Crystal record: RuMoCN (Pmm2)

RuMoCN was modelled from WMoCN (Pmm2; itself made from WN by substitution) by replacing W by Ru.

Method
The DFT code relaxed the cell in PBEsol, with the DFT code's soft PAW datasets, plane waves to 420 eV, Gaussian smearing of 0.1 eV. A copy was also relaxed with the machine-learned potential PET-MAD-S 1.6.

Computing times, on virtual CPUs of a shared Intel Xeon (Granite Rapids) server
Method | k-points | One run
PBEsol | 14×14×8 | 71 s on 1 CPU
r2SCAN | 14×14×8 | 83 s on 1 CPU
PET-MAD-S 1.6 | n/a | under 1 s on 1 CPU
One run is the wall time to compute the 4-atom cell from scratch, at fixed geometry with those k-points, plus any analysis of its bands, orbitals and charges, which differs between methods.

A machine-learned potential finds that this structure, once disturbed, distorts and gains at least 117 meV per atom. PBEsol: This metal's phonons change too much with the k-mesh or smearing to give. The formation energy's elemental references include diamond-cubic C. The plasma energy is the unscreened one, from the bands' slopes on the Fermi surface, which was sampled on a fine grid of its own, and not on the k-mesh. It is not the plasmon's energy, which is shifted by transitions between bands. Among metals that have been measured, Drude fits to optical data mostly come within 10% of such values for simple and noble metals. They are up to about 40% lower for transition metals and their compounds, and lower still for strongly correlated ones. The mean over directions is a root mean square. The product ρλ of resistivity and mean free path follows from the Fermi surface alone, which was sampled on a fine grid of its own, and not on the k-mesh. It assumes one mean free path λ for all electrons, and gives neither ρ nor λ by itself. The smaller it is, the less resistivity a thin film's or wire's surfaces add. As a guide to real films it is rough: among metals that have been measured, fits to resistivity against thickness match it for some, and are larger for most, at times tenfold. The mean over directions is a harmonic one.

Structure
The crystal is orthorhombic (Pmm2). Its primitive cell in extended XYZ format, in Å:
4
Lattice="2.9238 0 0 0 2.781 0 0 0 4.8423" pbc="T T T"
C 0 0 4.039
N 1.462 0 1.604
Mo 1.462 1.391 0.004
Ru 0 1.391 2.424

Properties
Formation energy (eV/atom): PBEsol gives 0.134, PET-MAD-S 1.6 gives 0.208
Volume per atom (Å³): PBEsol gives 9.84, PET-MAD-S 1.6 gives 10.02
Drude plasma energy (mean over directions), in eV: PBEsol gives 5.08
Resistivity times mean free path, ρλ (mean over directions), in 10⁻¹⁶ Ω m²: PBEsol gives 7.6

It has no band gap in PBEsol, and the states at the Fermi level are mainly Ru d and Mo d.

Stability
At 0 K, PBEsol finds it unstable, with imaginary vibration at the zone centre (down to 165i cm⁻¹). In PBEsol it is unstable against its elements.